Relaxed structures: TiPd2NiGe2

In TiPd2NiGe2, every Ti atom was replaced by Hf or W. Each began in the structure of TiPd2NiGe2, and the atoms and the lattice relaxed within its symmetry.

TiPd2NiGe2 (P-4m2), unstable to distortion according to a learned potential, relaxed in PBEsol (GPAW):
{"group": "P-4m2", "cell": {"a": 3.729, "c": 6.394}, "sites": [["Ge", "2g", 0, 0.5, 0.7101], ["Ni", "1b", 0.5, 0.5, 0], ["Pd", "2g", 0, 0.5, 0.3157], ["Ti", "1a", 0, 0, 0]]}

WPd2NiGe2 (P-4m2), unstable to distortion according to a learned potential, relaxed in PBEsol (GPAW):
{"group": "P-4m2", "cell": {"a": 3.606, "c": 6.758}, "sites": [["Ge", "2g", 0, 0.5, 0.7343], ["Ni", "1b", 0.5, 0.5, 0], ["Pd", "2g", 0, 0.5, 0.3721], ["W", "1a", 0, 0, 0]]}

HfPd2NiGe2 (P-4m2), held on the lattice of TiPd2NiGe2, relaxed in r2SCAN (VASP):
{"group": "P-4m2", "cell": {"a": 3.751, "c": 6.438}, "sites": [["Ge", "2g", 0, 0.5, 0.6935], ["Hf", "1a", 0, 0, 0], ["Ni", "1b", 0.5, 0.5, 0], ["Pd", "2g", 0, 0.5, 0.3113]]}

HfPd2NiGe2 (P-4m2), held on the lattice of TiPd2NiGe2, relaxed in PBEsol (GPAW):
{"group": "P-4m2", "cell": {"a": 3.729, "c": 6.393}, "sites": [["Ge", "2g", 0, 0.5, 0.6899], ["Hf", "1a", 0, 0, 0], ["Ni", "1b", 0.5, 0.5, 0], ["Pd", "2g", 0, 0.5, 0.3093]]}
